Cubic MgYCu2 from first principles

MgYCu2 was derived from MgYAu2 (Fm-3m) by replacing Au by Cu.

r2SCAN: meta-GGA DFT (our DFT code), gave the structure
HSE06: hybrid DFT (our DFT code), relaxed for itself

Computing times, on virtual CPUs of a shared AMD EPYC server
Method | k-points | One run
r2SCAN (our DFT code) | 9×9×9 | 18 s on 1 CPU
TM (VASP) | 9×9×9 | not given
SCAN (GPAW) | 9×9×9 | not given
HSE06 (our DFT code) | 7×7×7 | 30 s on 2 CPUs
HISS (our DFT code) | 7×7×7 | 30 s on 2 CPUs
One run is the wall time to compute the 4-atom cell from scratch, at fixed geometry with those k-points, plus any analysis of its bands, orbitals and charges, which differs between methods.

The plasma energy is the unscreened one, from the bands' slopes on the Fermi surface, which was sampled on a fine grid of its own, and not on the k-mesh. It is not the plasmon's energy, which is shifted by transitions between bands. Among metals that have been measured, Drude fits to optical data mostly come within 10% of such values for simple and noble metals. They are up to about 40% lower for transition metals and their compounds, and lower still for strongly correlated ones. The resistivity is only the part that phonons cause in a perfect, ordered crystal, by the Boltzmann equation with harmonic phonons and no thermal expansion. ABINIT's is scaled to our DFT code's PBEsol plasma energy. In tests, half of 74 compounds measured 1.1 to 2 times r2SCAN's value, or 1.2 to 2.1 times PBEsol's, in part from their defects. A quarter measured more, carbides often several times as much, and a few about a third less than was computed. HSE06 tends to make a metal's bands too wide and its moments too large, so a GGA is often nearer to measurement.

data_MgYCu2
_symmetry_space_group_name_H-M 'Fm-3m'
_symmetry_Int_Tables_number 225
_cell_length_a 6.617
_cell_length_b 6.617
_cell_length_c 6.617
_cell_angle_alpha 90
_cell_angle_beta 90
_cell_angle_gamma 90
loop_
_atom_site_label
_atom_site_fract_x
_atom_site_fract_y
_atom_site_fract_z
Mg1 0 0 0.5
Y1 0 0 0
Cu1 0.25 0.25 0.25

Formation energy (eV/atom): r2SCAN gives −0.182, HSE06 gives −0.202
Volume per atom (Å³): r2SCAN gives 18.11, HSE06 gives 18.63
Resistivity from phonons at 300 K (mean over directions), in μΩ cm: r2SCAN gives 26.4
Drude plasma energy (mean over directions), in eV: r2SCAN gives 5.57

It has no band gap in r2SCAN. It has none in HSE06 or HISS either. In ABINIT, PBEsol gives a resistivity from phonons at 300 K (mean over directions) of 29.0 μΩ cm (while in our DFT code it gives 25.6 μΩ cm). Local-orbital LDA in the program SIESTA disagrees on the volume per atom, giving 16.52 Å³.

At 0 K, r2SCAN finds no imaginary vibration in a supercell of 108 atoms.